Relaxed structures: In3PAs2

Films of In3PAs2 with (11-20) faces were cut to different thicknesses. Each has the bulk's composition, and bare surfaces. Indices refer to the conventional cell of the ordered crystal (P3m1). On the cubic axes of the simpler crystal in which P and As aren't told apart, (11-20) is of the type {110}. The in-plane lattice was held at the bulk's, and all atoms relaxed.

The (11-20) surface of In3PAs2 (P3m1), 4.3 Å film, relaxed in PBEsol (GPAW):
12
Lattice="10.4126 0 0 0 7.3576 0 0 0 15.128" pbc="T T F"
As 7.947 3.84 6.179
As 4.454 6.334 6.172
P 1.003 1.41 6.344
In 6.815 5.95 7.238
In 3.319 1.06 7.273
In 10.303 3.478 7.255
In 6.815 2.271 7.89
In 3.319 4.739 7.855
In 10.303 7.157 7.873
P 1.003 5.089 8.784
As 7.947 0.161 8.949
As 4.454 2.655 8.956

The (11-20) surface of In3PAs2 (P3m1), 6.4 Å film, relaxed in PBEsol (GPAW):
18
Lattice="10.4126 0 0 0 7.3576 0 0 0 17.256" pbc="T T F"
As 7.829 3.636 6.209
As 4.276 6.085 6.212
P 0.857 1.231 6.346
In 3.307 1.053 6.877
In 10.337 3.502 6.918
In 6.803 5.948 6.858
In 0.192 0.194 8.628
As 7.943 0.173 8.628
As 4.467 2.646 8.628
In 7.131 2.705 8.628
P 0.988 5.083 8.628
In 3.57 5.148 8.628
In 10.337 3.502 10.338
In 3.307 1.053 10.379
In 6.803 5.948 10.398
P 0.857 1.231 10.91
As 7.829 3.636 11.047
As 4.276 6.085 11.044

The (11-20) surface of In3PAs2 (P3m1), 8.5 Å film, relaxed in PBEsol (GPAW):
24
Lattice="10.4126 0 0 0 7.3576 0 0 0 19.384" pbc="T T F"
As 7.838 3.649 6.169
As 4.296 6.106 6.163
P 0.853 1.236 6.357
In 3.271 0.997 7.003
In 6.775 5.894 6.981
In 10.286 3.454 7.066
In 0.136 0.106 8.526
In 7.035 2.585 8.452
In 3.506 5.042 8.454
As 7.911 0.111 8.712
As 4.408 2.58 8.715
P 0.956 5.029 8.71
P 0.956 1.35 10.674
As 7.911 3.79 10.672
As 4.408 6.259 10.669
In 3.506 1.364 10.93
In 0.136 3.785 10.858
In 7.035 6.263 10.932
In 10.286 7.132 12.318
In 6.775 2.215 12.403
In 3.271 4.675 12.381
P 0.853 4.914 13.027
As 4.296 2.427 13.221
As 7.838 7.328 13.215
